Relaxed structures: FeGe2

In FeGe2, one Ge atom in 16 was replaced by Mg, Cr or Au. All runs used one cell of 24 atoms, in which the atoms and the lattice relaxed.

Mg substituting for Ge in FeGe2 (I4/mcm), 1 in 16, spin-polarized, relaxed in PBEsol:
{"group": "Imm2", "cell": {"a": 8.317, "b": 9.726, "c": 8.215}, "sites": [["Fe", "8e", 0.2388, 0.1288, 0.7447], ["Fe", "8e", 0.2493, 0.1237, 0.2525], ["Ge", "2a", 0, 0, 0.3418], ["Ge", "2a", 0, 0, 0.6499], ["Ge", "2b", 0, 0.5, 0.6757], ["Ge", "4c", 0.1582, 0.5, 0.0062], ["Ge", "4c", 0.1595, 0, 0.9955], ["Ge", "4d", 0, 0.2497, 0.8468], ["Ge", "4d", 0, 0.2543, 0.1598], ["Ge", "8e", 0.1556, 0.2575, 0.4965], ["Mg", "2b", 0, 0.5, 0.3412]]}

Mg substituting for Ge in FeGe2 (I4/mcm), 1 in 16, spin-polarized, relaxed in r2SCAN (doubtful):
{"group": "Imm2", "cell": {"a": 8.491, "b": 9.803, "c": 8.381}, "sites": [["Fe", "8e", 0.2397, 0.1282, 0.7435], ["Fe", "8e", 0.2485, 0.1245, 0.2513], ["Ge", "2a", 0, 0, 0.3428], ["Ge", "2a", 0, 0, 0.6466], ["Ge", "2b", 0, 0.5, 0.6891], ["Ge", "4c", 0.1553, 0.5, 0.0066], ["Ge", "4c", 0.1577, 0, 0.9941], ["Ge", "4d", 0, 0.246, 0.8487], ["Ge", "4d", 0, 0.2571, 0.1566], ["Ge", "8e", 0.1535, 0.2603, 0.496], ["Mg", "2b", 0, 0.5, 0.3458]]}

Cr substituting for Ge in FeGe2 (I4/mcm), 1 in 16, spin-polarized, relaxed in PBEsol:
{"group": "Imm2", "cell": {"a": 8.291, "b": 9.721, "c": 8.128}, "sites": [["Cr", "2b", 0, 0.5, 0.3189], ["Fe", "8e", 0.239, 0.1288, 0.7482], ["Fe", "8e", 0.2486, 0.3769, 0.754], ["Ge", "2a", 0, 0, 0.3429], ["Ge", "2a", 0, 0, 0.6527], ["Ge", "2b", 0, 0.5, 0.6467], ["Ge", "4c", 0.1578, 0.5, 0.0096], ["Ge", "4c", 0.1609, 0, 0.9975], ["Ge", "4d", 0, 0.2542, 0.8493], ["Ge", "4d", 0, 0.2573, 0.1655], ["Ge", "8e", 0.1549, 0.2609, 0.4965]]}

Cr substituting for Ge in FeGe2 (I4/mcm), 1 in 16, spin-polarized, relaxed in r2SCAN (doubtful):
{"group": "Imm2", "cell": {"a": 8.483, "b": 9.744, "c": 8.33}, "sites": [["Cr", "2b", 0, 0.5, 0.3443], ["Fe", "8e", 0.2389, 0.127, 0.7448], ["Fe", "8e", 0.2499, 0.3766, 0.7541], ["Ge", "2a", 0, 0, 0.3437], ["Ge", "2a", 0, 0, 0.6459], ["Ge", "2b", 0, 0.5, 0.6621], ["Ge", "4c", 0.1537, 0.5, 0.0083], ["Ge", "4c", 0.1586, 0, 0.9957], ["Ge", "4d", 0, 0.2498, 0.8498], ["Ge", "4d", 0, 0.263, 0.1622], ["Ge", "8e", 0.1523, 0.2649, 0.4941]]}

Au substituting for Ge in FeGe2 (I4/mcm), 1 in 16, spin-polarized, relaxed in PBEsol:
{"group": "Imm2", "cell": {"a": 8.325, "b": 9.739, "c": 8.227}, "sites": [["Au", "2b", 0, 0.5, 0.3432], ["Fe", "8e", 0.2383, 0.1288, 0.7462], ["Fe", "8e", 0.2498, 0.3756, 0.7506], ["Ge", "2a", 0, 0, 0.3414], ["Ge", "2a", 0, 0, 0.6518], ["Ge", "2b", 0, 0.5, 0.6703], ["Ge", "4c", 0.1589, 0.5, 0.005], ["Ge", "4c", 0.1599, 0, 0.9976], ["Ge", "4d", 0, 0.2492, 0.8468], ["Ge", "4d", 0, 0.2538, 0.1599], ["Ge", "8e", 0.155, 0.2551, 0.4969]]}

Au substituting for Ge in FeGe2 (I4/mcm), 1 in 16, spin-polarized, relaxed in r2SCAN (doubtful):
{"group": "Imm2", "cell": {"a": 8.493, "b": 9.818, "c": 8.394}, "sites": [["Au", "2b", 0, 0.5, 0.3438], ["Fe", "8e", 0.2386, 0.1282, 0.7464], ["Fe", "8e", 0.25, 0.1248, 0.2504], ["Ge", "2a", 0, 0, 0.3435], ["Ge", "2a", 0, 0, 0.6488], ["Ge", "2b", 0, 0.5, 0.6722], ["Ge", "4c", 0.1557, 0.5, 0.0049], ["Ge", "4c", 0.1561, 0, 0.9985], ["Ge", "4d", 0, 0.2497, 0.8491], ["Ge", "4d", 0, 0.2542, 0.1578], ["Ge", "8e", 0.1526, 0.2574, 0.496]]}
